Relaxed structures: CdAs2

In CdAs2, one Cd atom in 8 was replaced by Li, Ni or Pt. All runs used one cell of 24 atoms, in which the atoms and the lattice relaxed.

Li substituting for Cd in CdAs2 (I4122), 1 in 8, relaxed in r2SCAN:
{"group": "I222", "cell": {"a": 9.383, "b": 11.348, "c": 11.382}, "sites": [["As", "8k", 0.0629, 0.4061, 0.1571], ["As", "8k", 0.063, 0.0942, 0.3434], ["As", "8k", 0.1832, 0.0951, 0.1535], ["As", "8k", 0.1905, 0.4081, 0.3446], ["Cd", "2b", 0, 0.5, 0.5], ["Cd", "4f", 0.249, 0.5, 0], ["Cd", "8k", 0.1276, 0.2528, 0.7439], ["Li", "2a", 0, 0, 0]]}

Li substituting for Cd in CdAs2 (I4122), 1 in 8, relaxed in PBEsol:
{"group": "I222", "cell": {"a": 9.301, "b": 11.196, "c": 11.216}, "sites": [["As", "8k", 0.0628, 0.4042, 0.156], ["As", "8k", 0.0633, 0.0959, 0.3448], ["As", "8k", 0.1825, 0.0965, 0.1507], ["As", "8k", 0.1912, 0.4058, 0.347], ["Cd", "2b", 0, 0.5, 0.5], ["Cd", "4f", 0.2485, 0.5, 0], ["Cd", "8k", 0.1278, 0.2531, 0.7424], ["Li", "2a", 0, 0, 0]]}

Ni substituting for Cd in CdAs2 (I4122), 1 in 8, relaxed in r2SCAN:
{"group": "I222", "cell": {"a": 9.301, "b": 11.171, "c": 11.31}, "sites": [["As", "8k", 0.0575, 0.156, 0.5967], ["As", "8k", 0.0627, 0.3418, 0.9064], ["As", "8k", 0.1696, 0.1409, 0.9254], ["As", "8k", 0.1856, 0.346, 0.6054], ["Cd", "2b", 0, 0.5, 0.5], ["Cd", "4f", 0.2488, 0, 0.5], ["Cd", "8k", 0.1344, 0.2654, 0.2583], ["Ni", "2a", 0, 0, 0]]}

Ni substituting for Cd in CdAs2 (I4122), 1 in 8, relaxed in PBEsol:
{"group": "I222", "cell": {"a": 9.189, "b": 11.046, "c": 11.142}, "sites": [["As", "8k", 0.0558, 0.1556, 0.5994], ["As", "8k", 0.0635, 0.3449, 0.9044], ["As", "8k", 0.1677, 0.1396, 0.9231], ["As", "8k", 0.1873, 0.3484, 0.6076], ["Cd", "2b", 0, 0.5, 0.5], ["Cd", "4f", 0.2455, 0, 0.5], ["Cd", "8k", 0.136, 0.2732, 0.2586], ["Ni", "2a", 0, 0, 0]]}

Ni substituting for Cd in CdAs2 (I4122), 1 in 8, relaxed in HSE06:
{"group": "I222", "cell": {"a": 9.323, "b": 11.175, "c": 11.332}, "sites": [["As", "8k", 0.0573, 0.1557, 0.5962], ["As", "8k", 0.0629, 0.3405, 0.9072], ["As", "8k", 0.1728, 0.1426, 0.9269], ["As", "8k", 0.1845, 0.3451, 0.6059], ["Cd", "2b", 0, 0.5, 0.5], ["Cd", "4f", 0.2493, 0, 0.5], ["Cd", "8k", 0.1341, 0.2639, 0.2585], ["Ni", "2a", 0, 0, 0]]}

Pt substituting for Cd in CdAs2 (I4122), 1 in 8, relaxed in r2SCAN:
{"group": "I222", "cell": {"a": 9.381, "b": 11.286, "c": 11.308}, "sites": [["As", "8k", 0.0563, 0.153, 0.5972], ["As", "8k", 0.0636, 0.3422, 0.9074], ["As", "8k", 0.1769, 0.1458, 0.9272], ["As", "8k", 0.1801, 0.3423, 0.6064], ["Cd", "2b", 0, 0.5, 0.5], ["Cd", "4f", 0.2497, 0, 0.5], ["Cd", "8k", 0.1315, 0.2589, 0.2552], ["Pt", "2a", 0, 0, 0]]}

Pt substituting for Cd in CdAs2 (I4122), 1 in 8, relaxed in PBEsol:
{"group": "I222", "cell": {"a": 9.282, "b": 11.145, "c": 11.171}, "sites": [["As", "8k", 0.0546, 0.4002, 0.151], ["As", "8k", 0.064, 0.0947, 0.345], ["As", "8k", 0.1767, 0.0744, 0.1457], ["As", "8k", 0.1798, 0.3912, 0.3433], ["Cd", "2b", 0, 0.5, 0.5], ["Cd", "4f", 0.2475, 0.5, 0], ["Cd", "8k", 0.1326, 0.2556, 0.7354], ["Pt", "2a", 0, 0, 0]]}

Pt substituting for Cd in CdAs2 (I4122), 1 in 8, relaxed in HSE06:
{"group": "I222", "cell": {"a": 9.384, "b": 11.278, "c": 11.332}, "sites": [["As", "8k", 0.0562, 0.1531, 0.5966], ["As", "8k", 0.0636, 0.3411, 0.908], ["As", "8k", 0.1775, 0.1462, 0.929], ["As", "8k", 0.1798, 0.3417, 0.6069], ["Cd", "2b", 0, 0.5, 0.5], ["Cd", "4f", 0.2498, 0.5, 0], ["Cd", "8k", 0.1316, 0.2585, 0.2558], ["Pt", "2a", 0, 0, 0]]}
